Relaxed structures: Sr2Rh

In Sr2Rh, every Sr atom was replaced by Na, Ba or La. Each began in the structure of Sr2Rh, and the atoms and the lattice relaxed within its symmetry.

Sr2Rh (Fm-3m), relaxed in LDA (Quantum ESPRESSO):
{"group": "Fm-3m", "cell": {"a": 7.076}, "sites": [["Rh", "4a", 0, 0, 0], ["Sr", "8c", 0.25, 0.25, 0.25]]}

Sr2Rh (Fm-3m), relaxed in optPBE-vdW (VASP):
{"group": "Fm-3m", "cell": {"a": 7.344}, "sites": [["Rh", "4a", 0, 0, 0], ["Sr", "8c", 0.25, 0.25, 0.25]]}

Sr2Rh (Fm-3m), relaxed in HSE06 (our DFT code):
{"group": "Fm-3m", "cell": {"a": 7.334}, "sites": [["Rh", "4a", 0, 0, 0], ["Sr", "8c", 0.25, 0.25, 0.25]]}

Sr2Rh (Fm-3m), relaxed in optB88-vdW (SIESTA):
{"group": "Fm-3m", "cell": {"a": 7.152}, "sites": [["Rh", "4a", 0, 0, 0], ["Sr", "8c", 0.25, 0.25, 0.25]]}

Na2Rh (Fm-3m), spin-polarized, relaxed in optPBE-vdW (VASP):
{"group": "Fm-3m", "cell": {"a": 6.844}, "sites": [["Na", "8c", 0.25, 0.25, 0.25], ["Rh", "4a", 0, 0, 0]]}

Na2Rh (Fm-3m), spin-polarized, relaxed in r2SCAN (VASP):
{"group": "Fm-3m", "cell": {"a": 6.762}, "sites": [["Na", "8c", 0.25, 0.25, 0.25], ["Rh", "4a", 0, 0, 0]]}

Na2Rh (Fm-3m), spin-polarized, relaxed in optB88-vdW (SIESTA):
{"group": "Fm-3m", "cell": {"a": 6.706}, "sites": [["Na", "8c", 0.25, 0.25, 0.25], ["Rh", "4a", 0, 0, 0]]}

Ba2Rh (Fm-3m), unstable to distortion according to a learned potential, relaxed in PBEsol (VASP):
{"group": "Fm-3m", "cell": {"a": 7.366}, "sites": [["Ba", "8c", 0.25, 0.25, 0.25], ["Rh", "4a", 0, 0, 0]]}

Ba2Rh (Fm-3m), unstable to distortion according to a learned potential, relaxed in optPBE-vdW (VASP):
{"group": "Fm-3m", "cell": {"a": 7.57}, "sites": [["Ba", "8c", 0.25, 0.25, 0.25], ["Rh", "4a", 0, 0, 0]]}

Ba2Rh (Fm-3m), unstable to distortion according to a learned potential, relaxed in r2SCAN (VASP):
{"group": "Fm-3m", "cell": {"a": 7.505}, "sites": [["Ba", "8c", 0.25, 0.25, 0.25], ["Rh", "4a", 0, 0, 0]]}

Ba2Rh (Fm-3m), unstable to distortion according to a learned potential, relaxed in HSE06 (our DFT code):
{"group": "Fm-3m", "cell": {"a": 7.539}, "sites": [["Ba", "8c", 0.25, 0.25, 0.25], ["Rh", "4a", 0, 0, 0]]}

Ba2Rh (Fm-3m), unstable to distortion according to a learned potential, relaxed in optB88-vdW (SIESTA):
{"group": "Fm-3m", "cell": {"a": 7.38}, "sites": [["Ba", "8c", 0.25, 0.25, 0.25], ["Rh", "4a", 0, 0, 0]]}

La2Rh (Fm-3m), unstable to distortion according to a learned potential, relaxed in LDA (Quantum ESPRESSO):
{"group": "Fm-3m", "cell": {"a": 6.91}, "sites": [["La", "8c", 0.25, 0.25, 0.25], ["Rh", "4a", 0, 0, 0]]}

La2Rh (Fm-3m), unstable to distortion according to a learned potential, relaxed in optPBE-vdW (VASP):
{"group": "Fm-3m", "cell": {"a": 7.121}, "sites": [["La", "8c", 0.25, 0.25, 0.25], ["Rh", "4a", 0, 0, 0]]}

La2Rh (Fm-3m), unstable to distortion according to a learned potential, relaxed in r2SCAN (VASP):
{"group": "Fm-3m", "cell": {"a": 7.076}, "sites": [["La", "8c", 0.25, 0.25, 0.25], ["Rh", "4a", 0, 0, 0]]}

La2Rh (Fm-3m), unstable to distortion according to a learned potential, relaxed in HSE06 (our DFT code):
{"group": "Fm-3m", "cell": {"a": 7.087}, "sites": [["La", "8c", 0.25, 0.25, 0.25], ["Rh", "4a", 0, 0, 0]]}

La2Rh (Fm-3m), unstable to distortion according to a learned potential, relaxed in optB88-vdW (SIESTA):
{"group": "Fm-3m", "cell": {"a": 7.056}, "sites": [["La", "8c", 0.25, 0.25, 0.25], ["Rh", "4a", 0, 0, 0]]}

Ba2Rh (Fm-3m), held on the lattice of Sr2Rh, relaxed in PBEsol (VASP):
{"group": "Fm-3m", "cell": {"a": 7.208}, "sites": [["Ba", "8c", 0.25, 0.25, 0.25], ["Rh", "4a", 0, 0, 0]]}

Ba2Rh (Fm-3m), held on the lattice of Sr2Rh, relaxed in optPBE-vdW (VASP):
{"group": "Fm-3m", "cell": {"a": 7.344}, "sites": [["Ba", "8c", 0.25, 0.25, 0.25], ["Rh", "4a", 0, 0, 0]]}

Ba2Rh (Fm-3m), held on the lattice of Sr2Rh, relaxed in r2SCAN (VASP):
{"group": "Fm-3m", "cell": {"a": 7.3}, "sites": [["Ba", "8c", 0.25, 0.25, 0.25], ["Rh", "4a", 0, 0, 0]]}

Ba2Rh (Fm-3m), held on the lattice of Sr2Rh, relaxed in HSE06 (our DFT code):
{"group": "Fm-3m", "cell": {"a": 7.334}, "sites": [["Ba", "8c", 0.25, 0.25, 0.25], ["Rh", "4a", 0, 0, 0]]}

Ba2Rh (Fm-3m), held on the lattice of Sr2Rh, relaxed in optB88-vdW (SIESTA):
{"group": "Fm-3m", "cell": {"a": 7.152}, "sites": [["Ba", "8c", 0.25, 0.25, 0.25], ["Rh", "4a", 0, 0, 0]]}
